Relaxed structures: Fe5Co4Ni

In Fe5Co4Ni, every Ni atom was replaced by Mn, Pd or Pt. Each began in the structure of Fe5Co4Ni, and the atoms and the lattice relaxed within its symmetry.

Fe5Co4Ni (P4/mmm), spin-polarized, relaxed in LDA:
{"group": "P4/mmm", "cell": {"a": 2.771, "c": 13.76}, "sites": [["Co", "2h", 0.5, 0.5, 0.1003], ["Co", "2h", 0.5, 0.5, 0.3009], ["Fe", "1a", 0, 0, 0], ["Fe", "2g", 0, 0, 0.2006], ["Fe", "2g", 0, 0, 0.3995], ["Ni", "1d", 0.5, 0.5, 0.5]]}

Fe5Co4Ni (P4/mmm), spin-polarized, relaxed in r2SCAN:
{"group": "P4/mmm", "cell": {"a": 2.857, "c": 14.052}, "sites": [["Co", "2h", 0.5, 0.5, 0.1004], ["Co", "2h", 0.5, 0.5, 0.3015], ["Fe", "1a", 0, 0, 0], ["Fe", "2g", 0, 0, 0.2002], ["Fe", "2g", 0, 0, 0.3997], ["Ni", "1d", 0.5, 0.5, 0.5]]}

Fe5Co4Mn (P4/mmm), spin-polarized, relaxed in LDA:
{"group": "P4/mmm", "cell": {"a": 2.748, "c": 13.885}, "sites": [["Co", "2h", 0.5, 0.5, 0.1004], ["Co", "2h", 0.5, 0.5, 0.2999], ["Fe", "1a", 0, 0, 0], ["Fe", "2g", 0, 0, 0.2005], ["Fe", "2g", 0, 0, 0.4014], ["Mn", "1d", 0.5, 0.5, 0.5]]}

Fe5Co4Pd (P4/mmm), spin-polarized, relaxed in LDA:
{"group": "P4/mmm", "cell": {"a": 2.712, "c": 14.991}, "sites": [["Co", "2h", 0.5, 0.5, 0.095], ["Co", "2h", 0.5, 0.5, 0.2828], ["Fe", "1a", 0, 0, 0], ["Fe", "2g", 0, 0, 0.1898], ["Fe", "2g", 0, 0, 0.3809], ["Pd", "1d", 0.5, 0.5, 0.5]]}

Fe5Co4Pd (P4/mmm), spin-polarized, relaxed in r2SCAN:
{"group": "P4/mmm", "cell": {"a": 2.826, "c": 14.944}, "sites": [["Co", "2h", 0.5, 0.5, 0.0954], ["Co", "2h", 0.5, 0.5, 0.2867], ["Fe", "1a", 0, 0, 0], ["Fe", "2g", 0, 0, 0.1907], ["Fe", "2g", 0, 0, 0.3819], ["Pd", "1d", 0.5, 0.5, 0.5]]}

Fe5Co4Pt (P4/mmm), spin-polarized, relaxed in LDA:
{"group": "P4/mmm", "cell": {"a": 2.709, "c": 15.071}, "sites": [["Co", "2h", 0.5, 0.5, 0.0946], ["Co", "2h", 0.5, 0.5, 0.2811], ["Fe", "1a", 0, 0, 0], ["Fe", "2g", 0, 0, 0.189], ["Fe", "2g", 0, 0, 0.3799], ["Pt", "1d", 0.5, 0.5, 0.5]]}

Fe5Co4Pt (P4/mmm), spin-polarized, relaxed in r2SCAN:
{"group": "P4/mmm", "cell": {"a": 2.824, "c": 14.998}, "sites": [["Co", "2h", 0.5, 0.5, 0.0951], ["Co", "2h", 0.5, 0.5, 0.2857], ["Fe", "1a", 0, 0, 0], ["Fe", "2g", 0, 0, 0.1903], ["Fe", "2g", 0, 0, 0.3816], ["Pt", "1d", 0.5, 0.5, 0.5]]}
